Relaxed structures: Si7C

One point defect at a time was put into Si7C: Si vacancy (next to 4 Si); C-on-Si antisite (next to 4 Si); C vacancy. The perfect cell has 32 atoms. Its lattice was held, and the atoms relaxed.

A neutral Si vacancy (next to 4 Si) in Si7C (P-43m), 32-atom cell, relaxed in PBE (VASP):
{"group": "I222", "cell": {"a": 10.389, "b": 10.389, "c": 10.389}, "sites": [["C", "8k", 0.2438, 0.2547, 0.0045], ["Si", "2a", 0, 0, 0], ["Si", "2b", 0, 0.5, 0.5], ["Si", "2d", 0, 0.5, 0], ["Si", "8k", 0.0009, 0.226, 0.2691], ["Si", "8k", 0.1289, 0.3537, 0.1239], ["Si", "8k", 0.1374, 0.355, 0.6103], ["Si", "8k", 0.1394, 0.1362, 0.8859], ["Si", "8k", 0.1476, 0.1068, 0.4181], ["Si", "8k", 0.2426, 0.4994, 0.7491]]}

A neutral C-on-Si antisite (next to 4 Si) in Si7C (P-43m), 32-atom cell, relaxed in PBE (VASP):
{"group": "I-42m", "cell": {"a": 10.389, "c": 10.389}, "sites": [["C", "2a", 0, 0, 0], ["C", "8i", 0.2411, 0.2411, 0.0028], ["Si", "2b", 0, 0, 0.5], ["Si", "4c", 0, 0.5, 0], ["Si", "8i", 0.1169, 0.1169, 0.899], ["Si", "8i", 0.1431, 0.1431, 0.3905], ["Si", "16j", 0.0006, 0.2449, 0.2494], ["Si", "16j", 0.1379, 0.36, 0.1152]]}

A neutral C vacancy in Si7C (P-43m), 32-atom cell, relaxed in PBE (VASP):
{"group": "I-43m", "cell": {"a": 10.389}, "sites": [["C", "6b", 0, 0, 0.5], ["Si", "8c", 0.1196, 0.1196, 0.8804], ["Si", "24g", 0.0006, 0.2519, 0.7481], ["Si", "24g", 0.1104, 0.1104, 0.3874]]}
